Trigonal W2MoReSe8 from first principles

The starting structure is that of WSe2 (P6_3/mmc), with 1/4 of the W replaced by Re and 1/4 of the W replaced by Mo in one ordered arrangement.

PBE+D3(BJ): plane-wave DFT (GPAW), gave the structure

Computing times, on virtual CPUs of a shared server
Method | k-points | One run
PBE+D3(BJ) (GPAW) | 12×12×1 | 3.4 min on 8 CPUs
One run is the wall time to compute the 12-atom cell from scratch, at fixed geometry with those k-points, plus any analysis of its bands, orbitals and charges, which differs between methods.

A machine-learned potential finds that this structure, once disturbed, distorts and gains at least 16 meV per atom. The density of states is a broadened average over interpolated bands, and can be 20% or more from the value at the Fermi level itself. The spins were started parallel, and another order may lie lower.

data_W2MoReSe8
_symmetry_space_group_name_H-M 'P3m1'
_symmetry_Int_Tables_number 156
_cell_length_a 3.273
_cell_length_b 3.273
_cell_length_c 25.366
_cell_angle_alpha 90
_cell_angle_beta 90
_cell_angle_gamma 120
loop_
_atom_site_label
_atom_site_fract_x
_atom_site_fract_y
_atom_site_fract_z
Se1 0 0 0.4395
Se2 0.3333 0.6667 0.1915
Se3 0 0 0.3073
Se4 0.3333 0.6667 0.06
Se5 0 0 0.9429
Se6 0.3333 0.6667 0.6911
Se7 0 0 0.8098
Se8 0.3333 0.6667 0.5581
Mo1 0.3333 0.6667 0.3735
W1 0.3333 0.6667 0.8763
W2 0 0 0.6246
Re1 0 0 0.1256

Method | Formation energy (eV/atom) | Spin moment per atom (μB) | Volume per atom (Å³) | Density of states within 0.4 eV of E_F (states/eV per atom)
PBE+D3(BJ) | −0.473 | 0.02 | 19.61 | 0.25

It has no band gap in PBE+D3(BJ), and the states at the Fermi level are mainly Re d.